BaSbBr (Fmmm)

The starting structure is that of BaTe2 (I4/mcm), with Te replaced by equal parts of Sb and Br in one ordered arrangement.

Method
We optimised the atoms and lattice with plane-wave PBE in VASP, keeping the symmetry. For comparison we relaxed it with the machine-learned potential SevenNet-0.

Computing times, on virtual CPUs of a shared server
Method | k-points | One run
PBE (VASP) | 7×7×7 | 4 min on 1 CPU
r2SCAN (VASP) | 7×7×7 | 4.9 min on 4 CPUs
SevenNet-0 | n/a | under 1 s on 1 CPU
One run is the wall time to compute the 6-atom cell from scratch, at fixed geometry with those k-points, plus any analysis of its bands, orbitals and charges, which differs between methods.

A machine-learned potential finds that this structure, once disturbed, distorts and gains at least 33 meV per atom. The density of states is a broadened average over interpolated bands, and can be 20% or more from the value at the Fermi level itself. The formation energy's elemental references include the Br2 molecule.

Properties
Property | PBE | SevenNet-0
Formation energy (eV/atom) | −1.250 | −1.365
Volume per atom (Å³) | 39.33 | 38.88
Density of states at E_F (states/eV per atom) | 0.65 | n/a

It has no band gap in PBE, and the states at the Fermi level are mainly Sb p.

Stability
At 0 K, SevenNet-0 finds it unstable, with imaginary vibration at the zone centre (down to 30i cm⁻¹).

Structure
data_BaSbBr
_symmetry_space_group_name_H-M 'Fmmm'
_symmetry_Int_Tables_number 69
_cell_length_a 8.31
_cell_length_b 9.593
_cell_length_c 11.84
_cell_angle_alpha 90
_cell_angle_beta 90
_cell_angle_gamma 90
loop_
_atom_site_label
_atom_site_fract_x
_atom_site_fract_y
_atom_site_fract_z
Br1 0 0 0.1684
Sb1 0 0.3587 0
Ba1 0.25 0.25 0.25